Relaxed structures from a DFT study of B on Ga's site in GaP (F-43m)

They can include metastable forms and reference structures, such as a clean host or a free molecule. Learned potentials proposed many of the starting structures, and made any amorphous part.

A periodic cell (BGa26P27, charge -2), relaxed in HSE06:
54
Lattice="-8.178 0 8.178 0 8.178 8.178 -8.178 8.178 0" pbc="T T T"
Ga -5.438 2.706 2.748
Ga -8.192 10.838 2.686
P -4.088 4.111 4.09
P -6.818 6.82 4.082
P -9.569 9.529 4.063
Ga -2.733 2.715 5.434
Ga -8.191 8.194 5.432
Ga -5.454 5.459 5.461
P -6.819 4.086 6.821
P -9.554 6.822 6.8
P -4.079 6.825 6.823
P -12.277 9.543 6.782
P -6.818 9.548 6.818
P -9.55 12.28 6.805
Ga -8.181 5.463 8.174
Ga -10.923 8.196 8.162
Ga -5.435 8.197 8.193
Ga -13.661 10.836 8.167
Ga -2.697 10.835 8.189
Ga -8.174 10.934 8.182
Ga -10.854 13.695 8.213
B -8.168 16.279 8.191
P -15.171 9.38 9.365
P -9.345 15.176 9.351
P -9.539 4.088 9.533
P -12.277 6.825 9.533
P -9.538 9.548 9.538
P -12.269 12.273 9.529
P -6.806 6.821 9.551
P -4.075 9.54 9.572
P -6.796 12.28 9.56
Ga -10.851 16.237 10.831
Ga -10.904 5.459 10.895
Ga -13.679 8.198 10.855
Ga -8.164 8.197 10.922
Ga -10.905 10.924 10.906
Ga -13.597 13.645 10.931
Ga -8.206 13.682 10.857
P -9.537 6.822 12.273
P -12.264 9.543 12.27
P -6.784 9.527 12.295
P -15.006 12.274 12.261
P -9.529 12.271 12.275
P -12.269 15.053 12.263
Ga -13.63 10.924 13.627
Ga -10.941 13.644 13.597
Ga -10.85 8.197 13.684
Ga -8.163 10.833 13.668
Ga -16.328 13.691 13.68
Ga -13.681 16.237 13.703
P -12.264 12.272 15.002
P -9.357 9.378 15.177
P -15.188 15.178 15.187
Ga -13.678 13.689 16.322

A periodic cell (BGa26P27, charge -4), relaxed in HSE06:
54
Lattice="-8.178 0 8.178 0 8.178 8.178 -8.178 8.178 0" pbc="T T T"
Ga -5.426 2.691 2.753
P -9.535 9.563 4.041
P -4.077 4.104 4.101
P -6.817 6.807 4.073
Ga -8.182 8.205 5.419
Ga -8.196 2.711 5.515
Ga -5.434 5.472 5.476
Ga -2.655 8.162 5.546
Ga -10.893 10.884 5.451
P -6.8 4.113 6.823
P -9.549 6.85 6.805
P -12.312 9.586 6.825
P -6.799 9.555 6.813
P -9.54 12.292 6.817
P -4.053 6.788 6.869
Ga -10.843 2.685 8.158
Ga -8.177 5.474 8.176
Ga -10.924 8.222 8.168
Ga -5.417 8.194 8.19
Ga -8.175 10.923 8.179
B -8.146 16.27 8.197
Ga -13.701 10.88 8.265
Ga -10.782 13.667 8.287
P -15.183 9.354 9.343
P -9.28 15.191 9.3
P -9.541 4.109 9.544
P -12.276 6.826 9.533
P -12.297 12.289 9.545
P -6.802 6.843 9.552
P -4.04 9.548 9.561
P -9.544 9.579 9.556
P -6.787 12.267 9.56
Ga -16.298 10.871 10.831
Ga -8.225 13.677 10.82
Ga -10.795 16.207 10.814
Ga -10.89 5.478 10.916
Ga -13.688 8.202 10.851
Ga -8.167 8.21 10.931
Ga -10.922 10.942 10.916
Ga -13.604 13.644 10.937
P -9.512 6.824 12.294
P -12.252 9.525 12.284
P -6.801 9.556 12.318
P -14.993 12.286 12.255
P -9.543 12.304 12.275
P -12.278 15.086 12.264
Ga -13.623 10.919 13.614
Ga -10.94 13.667 13.596
Ga -16.302 13.687 13.727
Ga -13.701 16.234 13.738
P -12.261 12.287 14.994
P -9.335 9.371 15.184
P -15.211 15.182 15.232
Ga -13.697 13.683 16.322

A periodic cell (BGa26P27, charge -3, net moment 1 μB), relaxed in HSE06:
54
Lattice="-8.178 0 8.178 0 8.178 8.178 -8.178 8.178 0" pbc="T T T"
Ga -5.431 2.689 2.744
P -9.553 9.539 4.043
P -4.081 4.099 4.086
P -6.814 6.807 4.072
Ga -8.188 8.192 5.417
Ga -10.902 10.882 5.437
Ga -5.439 5.459 5.463
Ga -2.664 8.173 5.523
P -6.805 4.09 6.813
P -9.549 6.824 6.794
P -4.064 6.799 6.843
P -6.809 9.542 6.809
P -12.297 9.559 6.798
P -9.542 12.28 6.803
Ga -8.177 5.455 8.167
Ga -10.922 8.203 8.153
Ga -5.426 8.185 8.186
Ga -2.684 10.838 8.173
Ga -13.68 10.851 8.219
Ga -8.175 10.923 8.174
Ga -10.81 13.675 8.246
B -8.156 16.265 8.19
P -15.179 9.359 9.341
P -9.312 15.179 9.316
P -9.542 4.089 9.533
P -12.275 6.824 9.529
P -6.803 6.818 9.542
P -9.542 9.556 9.538
P -12.282 12.275 9.523
P -4.058 9.533 9.564
P -6.791 12.266 9.555
Ga -13.684 8.202 10.847
Ga -16.333 10.842 10.839
Ga -8.214 13.678 10.834
Ga -10.821 16.211 10.816
Ga -10.896 5.465 10.9
Ga -8.163 8.195 10.914
Ga -10.916 10.931 10.899
Ga -13.601 13.625 10.924
P -9.524 6.823 12.275
P -12.252 9.527 12.27
P -6.789 9.529 12.298
P -15.003 12.27 12.252
P -9.532 12.28 12.265
P -12.276 15.055 12.251
Ga -13.626 10.911 13.609
Ga -10.942 13.646 13.587
Ga -8.17 10.85 13.67
Ga -16.322 13.683 13.694
Ga -13.685 16.225 13.712
P -12.267 12.272 14.991
P -9.345 9.371 15.173
P -15.198 15.172 15.197
Ga -13.683 13.683 16.319

A periodic cell (BGa26P27), relaxed in DD-RSH-CAM:
54
Lattice="-8.178 0 8.178 0 8.178 8.178 -8.178 8.178 0" pbc="T T T"
Ga -2.675 2.679 0.007
Ga -2.68 0.012 2.681
Ga -5.452 2.732 2.725
Ga -0.005 2.68 2.676
Ga -8.183 5.495 2.687
P -4.09 4.093 4.09
P -6.812 6.818 4.084
P -9.536 9.541 4.094
Ga -5.497 0.011 5.497
Ga -8.173 2.678 5.502
Ga -2.725 2.732 5.452
Ga -5.452 5.458 5.452
Ga -8.174 8.176 5.456
P -6.814 4.091 6.815
P -9.549 6.808 6.808
P -4.085 6.819 6.814
P -12.261 9.541 6.818
P -6.806 9.55 6.806
P -9.536 12.269 6.818
Ga -5.501 2.679 8.172
Ga -13.668 5.495 8.175
Ga -8.177 5.458 8.177
Ga -2.686 5.496 8.178
Ga -10.9 8.177 8.182
Ga -5.457 8.177 8.175
Ga -8.177 10.901 8.179
B -8.175 16.331 8.181
P -15.162 9.379 9.371
P -9.389 15.152 9.386
P -9.539 4.093 9.541
P -12.27 6.818 9.544
P -4.093 9.54 9.539
P -12.27 12.265 9.525
P -6.817 12.272 9.54
P -6.807 6.808 9.551
P -9.549 9.55 9.55
Ga -10.905 5.457 10.905
Ga -13.674 8.189 10.859
Ga -8.18 8.178 10.901
Ga -10.915 10.918 10.914
Ga -13.618 13.622 10.916
P -9.542 6.818 12.27
P -12.265 9.528 12.269
P -6.816 9.542 12.264
P -15.009 12.264 12.265
P -9.525 12.263 12.272
P -12.266 15.015 12.267
Ga -13.619 10.918 13.62
Ga -10.916 13.623 13.618
Ga -8.176 5.497 13.67
Ga -10.856 8.186 13.677
P -12.261 12.263 15.01
P -15.145 15.152 15.148
P -9.369 9.376 15.167

A periodic cell (BGa26P27, charge -1, net moment 1 μB), relaxed in DD-RSH-CAM:
54
Lattice="-8.178 0 8.178 0 8.178 8.178 -8.178 8.178 0" pbc="T T T"
Ga -2.675 2.669 0.015
Ga -5.443 2.72 2.738
Ga -8.181 10.85 2.682
P -4.083 4.103 4.093
P -6.811 6.823 4.086
P -9.552 9.539 4.078
Ga -2.725 2.724 5.45
Ga -8.181 8.192 5.447
Ga -8.164 2.67 5.504
Ga -5.448 5.463 5.457
P -6.81 4.094 6.821
P -9.547 6.816 6.807
P -4.078 6.826 6.821
P -12.272 9.54 6.803
P -6.807 9.553 6.816
P -9.54 12.28 6.816
Ga -8.174 5.465 8.181
Ga -10.906 8.192 8.175
Ga -5.441 8.193 8.19
Ga -13.67 10.85 8.173
Ga -8.171 10.922 8.184
Ga -10.851 13.692 8.202
B -8.168 16.315 8.186
P -15.161 9.383 9.369
P -9.366 15.183 9.371
P -9.534 4.094 9.544
P -12.269 6.825 9.543
P -9.538 9.553 9.549
P -12.264 12.271 9.529
P -6.801 6.816 9.555
P -4.074 9.54 9.562
P -6.801 12.281 9.553
Ga -10.898 5.464 10.906
Ga -13.674 8.198 10.858
Ga -8.166 8.193 10.916
Ga -10.905 10.925 10.914
Ga -13.604 13.631 10.929
Ga -8.196 13.689 10.858
Ga -10.849 16.29 10.853
P -9.534 6.825 12.278
P -12.261 9.537 12.272
P -6.795 9.538 12.286
P -15.006 12.27 12.269
P -9.517 12.269 12.275
P -12.263 15.029 12.269
Ga -13.619 10.925 13.628
Ga -10.923 13.63 13.611
Ga -10.848 8.197 13.686
Ga -16.331 13.691 13.684
Ga -13.674 16.29 13.688
P -12.257 12.268 15.016
P -9.357 9.378 15.178
P -15.16 15.184 15.169
Ga -13.674 13.69 16.337

A periodic cell (BGa26P27, charge +2), relaxed in DD-RSH-CAM:
54
Lattice="-8.178 0 8.178 0 8.178 8.178 -8.178 8.178 0" pbc="T T T"
Ga -5.445 5.481 0.104
Ga -5.462 2.749 2.741
Ga -5.468 8.075 2.689
Ga -0.204 2.937 2.925
P -4.064 4.094 4.088
P -6.844 6.787 4.071
P -9.52 9.475 4.067
Ga -0.192 5.33 5.309
Ga -2.67 2.76 5.424
Ga -5.473 5.435 5.428
Ga -5.454 0.107 5.473
Ga -8.143 8.153 5.472
Ga -2.765 8.188 5.491
Ga -5.426 10.867 5.496
P -6.848 4.077 6.782
P -9.54 6.799 6.795
P -4.131 6.796 6.793
P -6.815 9.534 6.826
P -12.163 9.563 6.792
P -9.524 12.284 6.882
Ga -5.472 2.693 8.06
Ga -8.153 5.47 8.152
Ga -2.777 5.484 8.185
B -0.275 8.145 8.187
Ga -10.843 8.175 8.182
Ga -5.456 8.167 8.175
Ga -2.747 10.842 8.17
Ga -8.141 10.891 8.207
P -14.949 8.934 8.935
P -9.509 15.114 9.404
P -9.532 4.07 9.475
P -6.823 6.819 9.536
P -4.135 9.553 9.546
P -12.323 12.222 9.526
P -12.168 6.797 9.567
P -9.537 9.562 9.558
P -6.831 12.285 9.568
Ga -2.763 8.176 10.848
Ga -10.856 5.436 10.925
Ga -5.435 5.49 10.873
Ga -8.149 8.207 10.886
Ga -10.928 10.911 10.903
Ga -8.233 13.668 10.861
P -12.313 9.526 12.22
P -9.54 6.887 12.273
P -6.833 9.571 12.275
P -14.924 12.289 12.305
P -9.562 12.26 12.265
P -12.297 15.013 12.296
Ga -10.922 13.625 13.621
Ga -8.224 10.852 13.672
P -12.294 12.3 15.016
P -9.471 9.378 15.135
P -14.912 15.526 15.534

A periodic cell (BGa26P27, charge -2), relaxed in DD-RSH-CAM:
54
Lattice="-8.178 0 8.178 0 8.178 8.178 -8.178 8.178 0" pbc="T T T"
Ga -5.438 2.707 2.748
Ga -8.189 10.837 2.681
P -4.088 4.112 4.09
P -6.816 6.821 4.081
P -9.568 9.531 4.061
Ga -2.734 2.714 5.434
Ga -8.191 8.193 5.431
Ga -5.453 5.457 5.461
P -6.819 4.086 6.822
P -9.554 6.822 6.8
P -4.077 6.826 6.82
P -12.279 9.545 6.784
P -6.819 9.547 6.819
P -9.552 12.282 6.804
Ga -8.181 5.463 8.174
Ga -10.924 8.194 8.163
Ga -5.434 8.195 8.192
Ga -13.665 10.835 8.17
Ga -2.692 10.834 8.186
Ga -8.174 10.934 8.182
Ga -10.857 13.695 8.215
B -8.168 16.281 8.191
P -15.173 9.377 9.362
P -9.347 15.181 9.352
P -9.538 4.088 9.532
P -12.278 6.826 9.535
P -9.537 9.547 9.537
P -12.269 12.271 9.527
P -6.806 6.821 9.551
P -4.074 9.543 9.57
P -6.795 12.281 9.561
Ga -10.852 16.243 10.831
Ga -10.904 5.458 10.895
Ga -13.679 8.201 10.855
Ga -8.165 8.195 10.923
Ga -10.905 10.921 10.905
Ga -13.599 13.64 10.929
Ga -8.208 13.683 10.859
P -9.54 6.822 12.274
P -12.264 9.544 12.27
P -6.786 9.53 12.296
P -15.009 12.272 12.261
P -9.527 12.269 12.275
P -12.269 15.048 12.264
Ga -13.63 10.922 13.627
Ga -10.939 13.638 13.599
Ga -10.85 8.2 13.684
Ga -8.166 10.832 13.673
Ga -16.326 13.692 13.678
Ga -13.681 16.243 13.702
P -12.264 12.27 15.005
P -9.355 9.375 15.179
P -15.185 15.183 15.187
Ga -13.676 13.688 16.321

A periodic cell (BGa26P27, charge -4), relaxed in DD-RSH-CAM:
54
Lattice="-8.178 0 8.178 0 8.178 8.178 -8.178 8.178 0" pbc="T T T"
Ga -5.426 2.691 2.753
P -9.532 9.567 4.036
P -4.077 4.103 4.102
P -6.818 6.807 4.069
Ga -8.182 8.205 5.417
Ga -8.2 2.711 5.522
Ga -5.435 5.472 5.473
Ga -2.654 8.161 5.548
Ga -10.893 10.882 5.452
P -6.799 4.114 6.82
P -9.546 6.853 6.808
P -12.316 9.588 6.829
P -6.8 9.555 6.812
P -9.541 12.293 6.818
P -4.053 6.787 6.87
Ga -10.834 2.685 8.152
Ga -8.178 5.469 8.176
Ga -10.923 8.222 8.168
Ga -5.417 8.195 8.189
Ga -8.176 10.921 8.179
B -8.145 16.271 8.197
Ga -13.711 10.882 8.267
Ga -10.785 13.668 8.291
P -15.181 9.349 9.342
P -9.285 15.197 9.303
P -9.544 4.111 9.545
P -12.276 6.826 9.534
P -6.805 6.846 9.547
P -12.294 12.284 9.544
P -9.546 9.579 9.557
P -4.036 9.552 9.557
P -6.786 12.267 9.558
Ga -16.295 10.874 10.822
Ga -8.229 13.674 10.821
Ga -10.799 16.213 10.816
Ga -10.892 5.477 10.917
Ga -13.685 8.202 10.853
Ga -8.168 8.211 10.931
Ga -10.918 10.94 10.918
Ga -13.611 13.64 10.93
P -9.512 6.826 12.294
P -12.249 9.524 12.287
P -6.805 9.56 12.321
P -14.997 12.284 12.257
P -9.54 12.302 12.278
P -12.277 15.073 12.265
Ga -13.624 10.918 13.615
Ga -10.933 13.662 13.605
Ga -16.301 13.69 13.725
Ga -13.699 16.242 13.733
P -12.261 12.283 14.997
P -9.333 9.365 15.185
P -15.205 15.19 15.227
Ga -13.694 13.683 16.32

A periodic cell (BGa26P27, charge -3, net moment 1 μB), relaxed in DD-RSH-CAM:
54
Lattice="-8.178 0 8.178 0 8.178 8.178 -8.178 8.178 0" pbc="T T T"
Ga -5.431 2.69 2.744
P -9.551 9.542 4.04
P -4.081 4.099 4.087
P -6.814 6.807 4.069
Ga -8.188 8.191 5.416
Ga -10.902 10.88 5.437
Ga -5.44 5.459 5.462
Ga -2.663 8.174 5.524
P -6.805 4.092 6.811
P -9.548 6.825 6.795
P -4.064 6.799 6.842
P -6.81 9.542 6.808
P -12.3 9.562 6.801
P -9.544 12.282 6.803
Ga -8.178 5.452 8.167
Ga -10.922 8.201 8.154
Ga -5.426 8.185 8.185
Ga -2.677 10.837 8.168
Ga -13.687 10.852 8.22
Ga -8.176 10.922 8.174
Ga -10.813 13.676 8.247
B -8.155 16.266 8.19
P -15.178 9.355 9.339
P -9.316 15.184 9.318
P -9.543 4.091 9.533
P -12.275 6.825 9.531
P -6.805 6.82 9.54
P -9.542 9.556 9.538
P -12.278 12.271 9.522
P -4.055 9.536 9.56
P -6.79 12.268 9.554
Ga -13.682 8.204 10.848
Ga -16.33 10.843 10.832
Ga -8.217 13.676 10.835
Ga -10.824 16.218 10.817
Ga -10.897 5.464 10.9
Ga -8.164 8.195 10.915
Ga -10.912 10.927 10.902
Ga -13.606 13.62 10.919
P -9.526 6.825 12.275
P -12.251 9.526 12.272
P -6.792 9.532 12.3
P -15.006 12.268 12.255
P -9.53 12.278 12.267
P -12.275 15.046 12.252
Ga -13.626 10.909 13.611
Ga -10.937 13.64 13.592
Ga -8.175 10.85 13.677
Ga -16.32 13.687 13.691
Ga -13.684 16.232 13.709
P -12.267 12.268 14.994
P -9.343 9.365 15.174
P -15.194 15.178 15.195
Ga -13.679 13.683 16.317
